Relaxed structures: GaI2

Films of GaI2 with (100) faces were cut to different thicknesses. Each has the bulk's composition, and bare surfaces. The in-plane lattice was held at the bulk's, and all atoms relaxed.

GaI2 (C2), relaxed in LDA (GPAW):
{"group": "C2", "cell": {"a": 10.402, "b": 7.905, "c": 6.679, "beta": 129.6}, "sites": [["Ga", "2a", 0, 0.9853, 0], ["Ga", "2b", 0, 0.4611, 0.5], ["I", "4c", 0.1803, 0.8097, 0.9412], ["I", "4c", 0.1806, 0.1581, 0.4207]]}

The (100) surface of GaI2 (C2), 8.2 Å film, relaxed in HSE06 (our DFT code):
12
Lattice="7.2864 0 0 0 8.7252 0 0 0 20.0989" pbc="T T F"
I 2.248 2.881 6.176
I 4.768 6.231 6.697
Ga 3.438 4.35 7.822
Ga 7.212 7.699 8.31
I 5.08 2.983 9.313
I 1.772 5.364 9.554
I 1.551 1.002 10.545
I 5.529 7.346 10.786
Ga 3.397 3.336 11.789
Ga 7.171 8.713 12.277
I 5.842 1.869 13.402
I 1.075 7.243 13.923

The (100) surface of GaI2 (C2), 8.2 Å film, relaxed in PBEsol (our DFT code):
12
Lattice="6.9658 0 0 0 8.0755 0 0 0 20.0989" pbc="T T F"
I 2.146 2.357 6.311
I 4.702 5.777 6.657
Ga 3.335 3.958 7.83
Ga 6.799 7.479 8.357
I 4.981 2.656 9.377
I 1.639 5.084 9.45
I 1.538 1.047 10.649
I 5.162 6.694 10.722
Ga 3.344 3.441 11.742
Ga 6.807 7.996 12.269
I 5.441 1.739 13.442
I 1.031 6.395 13.787

The (100) surface of GaI2 (C2), 8.2 Å film, relaxed in r2SCAN (our DFT code):
12
Lattice="7.1367 0 0 0 8.4503 0 0 0 20.0989" pbc="T T F"
I 2.208 2.62 6.256
I 4.713 6.027 6.648
Ga 3.374 4.184 7.833
Ga 7.01 7.599 8.28
I 5.039 2.886 9.371
I 1.676 5.263 9.49
I 1.579 1.038 10.609
I 5.353 7.111 10.728
Ga 3.381 3.374 11.819
Ga 7.017 8.409 12.265
I 5.679 1.802 13.451
I 1.047 6.845 13.843

The (100) surface of GaI2 (C2), 8.2 Å film, relaxed in r2SCAN+rVV10 (our DFT code):
12
Lattice="6.9311 0 0 0 8.1864 0 0 0 20.0989" pbc="T T F"
I 2.057 2.369 6.386
I 4.534 5.856 6.61
Ga 3.258 4.017 7.852
Ga 6.748 7.532 8.293
I 4.979 2.775 9.367
I 1.583 5.138 9.492
I 1.578 1.045 10.607
I 5.113 6.869 10.732
Ga 3.345 3.438 11.806
Ga 6.834 8.11 12.247
I 5.558 1.763 13.489
I 1.105 6.462 13.713

The (100) surface of GaI2 (C2), 12.4 Å film, relaxed in HSE06 (our DFT code):
18
Lattice="7.2864 0 0 0 8.7252 0 0 0 24.2195" pbc="T T F"
I 2.273 2.97 6.102
I 4.959 6.153 6.592
Ga 3.54 4.343 7.776
Ga 7.28 7.693 8.097
I 5.079 2.939 9.284
I 1.887 5.502 9.439
I 1.368 1.327 10.623
I 5.597 7.235 10.591
Ga 3.43 3.503 12.11
Ga 7.073 8.7 12.11
I 5.491 1.327 13.597
I 1.263 7.235 13.628
I 4.972 5.502 14.781
I 1.781 2.939 14.936
Ga 6.866 7.693 16.122
Ga 3.319 4.343 16.443
I 1.9 6.153 17.627
I 4.587 2.97 18.117

The (100) surface of GaI2 (C2), 12.4 Å film, relaxed in PBEsol (our DFT code):
18
Lattice="6.9658 0 0 0 8.0755 0 0 0 24.2195" pbc="T T F"
I 2.057 2.416 6.382
I 4.769 5.693 6.646
Ga 3.349 3.948 7.895
Ga 6.8 7.46 8.261
I 4.927 2.621 9.442
I 1.699 5.2 9.477
I 1.403 1.284 10.628
I 5.21 6.584 10.647
Ga 3.279 3.497 12.11
Ga 6.762 8.026 12.11
I 5.155 1.284 13.591
I 1.348 6.584 13.572
I 4.859 5.2 14.743
I 1.631 2.621 14.777
Ga 6.724 7.46 15.958
Ga 3.209 3.948 16.324
I 1.789 5.693 17.574
I 4.501 2.416 17.837

The (100) surface of GaI2 (C2), 12.4 Å film, relaxed in r2SCAN (our DFT code):
18
Lattice="7.1367 0 0 0 8.4503 0 0 0 24.2195" pbc="T T F"
I 2.171 2.702 6.187
I 4.851 5.943 6.552
Ga 3.432 4.165 7.791
Ga 7.01 7.58 8.1
I 5.009 2.824 9.324
I 1.762 5.387 9.385
I 1.407 1.326 10.644
I 5.416 6.981 10.603
Ga 3.359 3.489 12.11
Ga 6.928 8.435 12.11
I 5.311 1.326 13.576
I 1.302 6.981 13.616
I 4.957 5.387 14.834
I 1.709 2.824 14.895
Ga 6.846 7.58 16.12
Ga 3.286 4.165 16.429
I 1.867 5.943 17.667
I 4.548 2.702 18.032

The (100) surface of GaI2 (C2), 12.4 Å film, relaxed in r2SCAN+rVV10 (our DFT code):
18
Lattice="6.9311 0 0 0 8.1864 0 0 0 24.2195" pbc="T T F"
I 2.009 2.43 6.358
I 4.644 5.769 6.557
Ga 3.288 3.997 7.851
Ga 6.711 7.518 8.157
I 4.927 2.718 9.371
I 1.626 5.246 9.418
I 1.418 1.284 10.636
I 5.155 6.731 10.643
Ga 3.263 3.52 12.11
Ga 6.728 8.15 12.11
I 5.107 1.284 13.584
I 1.37 6.731 13.577
I 1.599 2.718 14.849
I 4.899 5.246 14.802
Ga 6.745 7.518 16.062
Ga 3.238 3.997 16.369
I 1.881 5.769 17.663
I 4.516 2.43 17.861

The (100) surface of GaI2 (C2), 16.5 Å film, relaxed in HSE06 (our DFT code):
24
Lattice="7.2864 0 0 0 8.7252 0 0 0 28.34" pbc="T T F"
I 2.246 2.996 5.862
I 4.92 6.195 6.41
Ga 3.511 4.359 7.543
Ga 7.255 7.714 7.992
I 5.07 2.918 9.018
I 1.871 5.461 9.254
I 1.407 1.214 10.373
I 5.588 7.231 10.472
Ga 3.415 3.456 11.661
Ga 7.104 8.692 11.984
I 5.549 1.524 13.289
I 1.212 7.256 13.543
I 1.898 2.894 14.797
I 4.847 5.887 15.051
Ga 3.292 4.33 16.356
Ga 6.982 7.818 16.679
I 4.808 2.868 17.868
I 1.703 5.577 17.967
I 1.239 1.098 19.086
I 5.326 7.28 19.322
Ga 3.141 3.351 20.348
Ga 6.886 8.722 20.797
I 5.477 1.833 21.93
I 0.864 7.359 22.478

The (100) surface of GaI2 (C2), 16.5 Å film, relaxed in PBEsol (our DFT code):
24
Lattice="6.9658 0 0 0 8.0755 0 0 0 28.34" pbc="T T F"
I 2.047 2.404 6.366
I 4.723 5.718 6.642
Ga 3.321 3.953 7.878
Ga 6.767 7.469 8.277
I 4.919 2.632 9.421
I 1.663 5.179 9.47
I 1.404 1.242 10.623
I 5.176 6.609 10.659
Ga 3.263 3.511 11.99
Ga 6.763 8.008 12.145
I 5.174 1.364 13.552
I 1.284 6.533 13.597
I 1.689 2.495 14.743
I 4.765 5.401 14.788
Ga 3.176 3.97 16.195
Ga 6.676 7.549 16.35
I 4.763 2.572 17.681
I 1.569 5.28 17.717
I 1.31 1.141 18.87
I 5.02 6.67 18.919
Ga 3.172 3.431 20.063
Ga 6.618 7.991 20.462
I 5.216 1.68 21.698
I 0.926 6.442 21.974

The (100) surface of GaI2 (C2), 16.5 Å film, relaxed in r2SCAN (our DFT code):
24
Lattice="7.1367 0 0 0 8.4503 0 0 0 28.34" pbc="T T F"
I 2.163 2.689 6.056
I 4.808 5.969 6.424
Ga 3.403 4.18 7.649
Ga 6.986 7.596 8.004
I 5.008 2.842 9.18
I 1.732 5.364 9.265
I 1.441 1.26 10.491
I 5.38 7.027 10.483
Ga 3.368 3.471 11.81
Ga 6.954 8.41 12.017
I 5.379 1.448 13.39
I 1.228 6.9 13.5
I 1.818 2.675 14.84
I 4.804 5.673 14.951
Ga 3.229 4.185 16.323
Ga 6.814 7.696 16.53
I 1.605 5.485 17.849
I 4.803 2.802 17.857
I 1.314 1.139 19.075
I 5.175 7.067 19.16
Ga 3.197 3.371 20.336
Ga 6.779 8.405 20.691
I 5.375 1.744 21.916
I 0.883 6.915 22.284

The (100) surface of GaI2 (C2), 16.5 Å film, relaxed in r2SCAN+rVV10 (our DFT code):
24
Lattice="6.9311 0 0 0 8.1864 0 0 0 28.34" pbc="T T F"
I 2.033 2.398 6.306
I 4.606 5.789 6.503
Ga 3.27 4.005 7.791
Ga 6.69 7.533 8.123
I 4.923 2.748 9.327
I 1.589 5.224 9.359
I 1.433 1.235 10.575
I 5.107 6.778 10.582
Ga 3.243 3.527 11.932
Ga 6.73 8.126 12.08
I 5.152 1.383 13.487
I 1.272 6.627 13.515
I 1.687 2.534 14.825
I 4.737 5.476 14.853
Ga 3.159 4.033 16.26
Ga 6.646 7.62 16.408
I 4.782 2.684 17.758
I 1.525 5.328 17.765
I 1.369 1.13 18.981
I 4.966 6.841 19.013
Ga 3.2 3.44 20.217
Ga 6.62 8.098 20.55
I 5.283 1.696 21.837
I 0.925 6.492 22.034

The (100) surface of GaI2 (C2), 20.6 Å film, relaxed in HSE06 (our DFT code):
30
Lattice="7.2864 0 0 0 8.7252 0 0 0 32.4606" pbc="T T F"
I 2.258 2.972 5.831
I 4.927 6.176 6.341
Ga 3.525 4.347 7.503
Ga 7.256 7.702 7.89
I 5.093 2.931 8.982
I 1.881 5.47 9.196
I 1.402 1.269 10.321
I 5.589 7.254 10.378
Ga 3.431 3.48 11.677
Ga 7.114 8.696 11.891
I 5.559 1.448 13.283
I 1.267 7.221 13.394
I 1.888 2.916 14.679
I 4.919 5.789 14.801
Ga 3.323 4.35 16.23
Ga 6.966 7.849 16.23
I 1.728 5.789 17.66
I 4.758 2.916 17.782
I 5.38 7.221 19.067
I 1.087 1.448 19.177
Ga 6.819 8.696 20.57
Ga 3.215 3.48 20.784
I 5.245 1.269 22.14
I 1.058 7.254 22.083
I 4.766 5.47 23.265
I 1.553 2.931 23.479
Ga 6.677 7.702 24.57
Ga 3.122 4.347 24.958
I 1.719 6.176 26.119
I 4.389 2.972 26.63

The (100) surface of GaI2 (C2), 20.6 Å film, relaxed in PBEsol (our DFT code):
30
Lattice="6.9658 0 0 0 8.0755 0 0 0 32.4606" pbc="T T F"
I 2.106 2.404 6.366
I 4.79 5.708 6.637
Ga 3.379 3.953 7.878
Ga 6.827 7.47 8.266
I 4.963 2.634 9.432
I 1.716 5.186 9.46
I 1.442 1.252 10.632
I 5.224 6.609 10.641
Ga 3.294 3.515 12.015
Ga 6.789 8.017 12.136
I 5.182 1.344 13.553
I 1.302 6.542 13.604
I 1.689 2.529 14.725
I 4.793 5.356 14.793
Ga 3.177 3.962 16.23
Ga 6.66 7.558 16.23
I 4.665 2.529 17.735
I 1.561 5.356 17.668
I 1.172 1.344 18.908
I 5.052 6.542 18.857
Ga 6.531 8.017 20.325
Ga 3.06 3.515 20.446
I 4.912 1.252 21.829
I 1.13 6.609 21.819
I 1.391 2.634 23.028
I 4.638 5.186 23
Ga 6.493 7.47 24.195
Ga 2.975 3.953 24.582
I 1.564 5.708 25.823
I 4.248 2.404 26.095

The (100) surface of GaI2 (C2), 20.6 Å film, relaxed in r2SCAN (our DFT code):
30
Lattice="7.1367 0 0 0 8.4503 0 0 0 32.4606" pbc="T T F"
I 2.171 2.702 5.977
I 4.831 5.967 6.347
Ga 3.424 4.178 7.574
Ga 7.004 7.592 7.917
I 5.023 2.834 9.098
I 1.756 5.373 9.188
I 1.444 1.284 10.422
I 5.408 7.014 10.406
Ga 3.378 3.481 11.771
Ga 6.961 8.421 11.933
I 5.366 1.413 13.329
I 1.266 6.928 13.421
I 1.787 2.737 14.704
I 4.862 5.602 14.803
Ga 3.255 4.167 16.23
Ga 6.823 7.674 16.23
I 1.648 5.602 17.657
I 4.722 2.737 17.757
I 5.244 6.928 19.039
I 1.144 1.413 19.132
Ga 6.686 8.421 20.527
Ga 3.132 3.481 20.69
I 5.066 1.284 22.039
I 1.102 7.014 22.055
I 4.753 5.373 23.273
I 1.487 2.834 23.362
Ga 6.642 7.592 24.543
Ga 3.086 4.178 24.886
I 1.679 5.967 26.113
I 4.339 2.702 26.483

The (100) surface of GaI2 (C2), 20.6 Å film, relaxed in r2SCAN+rVV10 (our DFT code):
30
Lattice="6.9311 0 0 0 8.1864 0 0 0 32.4606" pbc="T T F"
I 2.014 2.402 6.283
I 4.613 5.774 6.474
Ga 3.266 4 7.765
Ga 6.684 7.528 8.091
I 4.912 2.737 9.3
I 1.593 5.233 9.332
I 1.41 1.255 10.551
I 5.115 6.761 10.559
Ga 3.232 3.531 11.932
Ga 6.715 8.138 12.052
I 5.11 1.352 13.471
I 1.29 6.672 13.499
I 1.628 2.6 14.758
I 4.762 5.424 14.788
Ga 3.161 4.015 16.23
Ga 6.627 7.607 16.23
I 4.694 2.6 17.702
I 1.56 5.424 17.673
I 1.212 1.352 18.99
I 5.032 6.672 18.962
Ga 6.538 8.138 20.409
Ga 3.091 3.531 20.529
I 4.912 1.255 21.909
I 1.207 6.761 21.901
I 4.73 5.233 23.129
I 1.41 2.737 23.161
Ga 6.569 7.528 24.37
Ga 3.057 4 24.695
I 1.71 5.774 25.987
I 4.308 2.402 26.177
